Crystal record: Mo4S3Se3Te2 (Pm)

The starting structure is that of MoS2 (P6_3/mmc), with 1/4 of the S replaced by Te and 3/8 of the S replaced by Se in one ordered arrangement.

We optimised the atoms and lattice with plane-wave PBE+D3(BJ) in VASP, keeping the symmetry. We then ran the hybrid HSE06@PBE (GPAW) on the result. For comparison we relaxed it with the machine-learned potential PET-MAD-S 1.6+D3(BJ).

Computing times, on virtual CPUs of a shared server
Method | k-points | One run
PBE+D3(BJ) (VASP) | 5×8×2 | not given
HSE06@PBE (GPAW) | 3×5×1 | 2.5 min on 2 CPUs
PET-MAD-S 1.6+D3(BJ) | n/a | under 1 s on 1 CPU
One run is the wall time to compute the 12-atom cell from scratch, at fixed geometry with those k-points, plus any analysis of its bands, orbitals and charges, which differs between methods.

Spin-orbit coupling is left out of the properties listed below, though the crystal holds Te. The formation energy's elemental references include the S8 molecule.

The crystal is monoclinic (Pm). Its primitive cell in POSCAR format:
Mo4S3Se3Te2
1.0
5.6678 0 0.0001
0 3.2823 0
-0.1445 0 12.7662
S Se Mo Te
3 3 4 2
Direct
0.8305 0.5 0.8779
0.1759 0.5 0.373
0.3312 0 0.8759
0.825 0.5 0.6266
0.6757 0 0.3839
0.1697 0.5 0.1204
0.8457 0.5 0.2548
0.6643 0 0.7592
0.3323 0 0.2545
0.1585 0.5 0.7599
0.6677 0 0.1055
0.3235 0 0.6084

Property | Method and value
Band gap (eV) | PBE+D3(BJ) gives 0.54, HSE06@PBE gives 0.95
Formation energy (eV/atom) | PBE+D3(BJ) gives −0.679, PET-MAD-S 1.6+D3(BJ) gives −0.733
Volume per atom (Å³) | PBE+D3(BJ) gives 19.79, PET-MAD-S 1.6+D3(BJ) gives 20.69
Bulk modulus (GPa) | PET-MAD-S 1.6+D3(BJ) gives 45

In PBE+D3(BJ) the gap is indirect; the valence edge is mainly Mo d; the conduction edge is mainly Mo d.

At 0 K, PET-MAD-S 1.6+D3(BJ) finds no imaginary vibration in a supercell of 24 atoms.